MoIr2Rh (P-6m2)

This crystal was modelled from MoRu2Rh (P-6m2; itself made from Ru by substitution) by replacing Ru by Ir.

PBEsol: plane-wave DFT, gave the structure
MACE-MPA-0: machine-learned potential, relaxed for itself

Computing times, on virtual CPUs of a shared Intel Xeon (Granite Rapids) server
Method | k-points | One run
PBEsol | 15×15×4 | 38 s on 1 CPU
r2SCAN | 15×15×4 | 21 s on 1 CPU
MACE-MPA-0 | n/a | under 1 s on 1 CPU
One run is the wall time to compute the 4-atom cell from scratch, at fixed geometry with those k-points, plus any analysis of its bands, orbitals and charges, which differs between methods.

The plasma energy is the unscreened one, from the bands' slopes on the Fermi surface, which was sampled on a fine grid of its own, and not on the k-mesh. It is not the plasmon's energy, which is shifted by transitions between bands. Among metals that have been measured, Drude fits to optical data mostly come within 10% of such values for simple and noble metals. They are up to about 40% lower for transition metals and their compounds, and lower still for strongly correlated ones. The mean over directions is a root mean square, and can be far from the value in any one direction: here the values in the basal plane and along c differ by a factor of up to 1.6. Spin-orbit coupling can matter with Ir: in tests on metals with 5d elements, it lowered the plasma energy by 5% typically and 17% at most. The resistivity is only the part that phonons cause in a perfect, ordered crystal, by the Boltzmann equation with harmonic phonons and no thermal expansion. In tests, half of 39 compounds measured 1.2 to 2 times PBEsol's, in part from their defects. A third measured more, carbides often several times as much, and a few somewhat less. Spin-orbit coupling is left out, and can matter with Ir: in tests with Ta, W, Re, Ir and Pt, leaving it out put the resistivity 4 to 36% low. The mean over directions is the inverse of the mean conductivity, and is near a polycrystal's value.

Property | Method and value
Formation energy (eV/atom) | PBEsol gives −0.157, MACE-MPA-0 gives −0.088
Volume per atom (Å³) | PBEsol gives 14.18, MACE-MPA-0 gives 14.67
Resistivity from phonons at 300 K (mean over directions), in μΩ cm | PBEsol gives 14.3
Drude plasma energy (mean over directions), in eV | PBEsol gives 6.39

It has no band gap in PBEsol, and the states at the Fermi level are mainly Rh d and Ir d.

At 0 K, PBEsol finds no imaginary vibration in a supercell of 128 atoms.

The crystal is hexagonal (P-6m2). Its primitive cell in extended XYZ format, in Å:
4
Lattice="2.7326 0 0 -1.3663 2.3665 0 0 0 8.7708" pbc="T T T"
Mo 0 0 4.385
Ir 0 1.578 2.229
Ir 0 1.578 6.542
Rh 0 0 0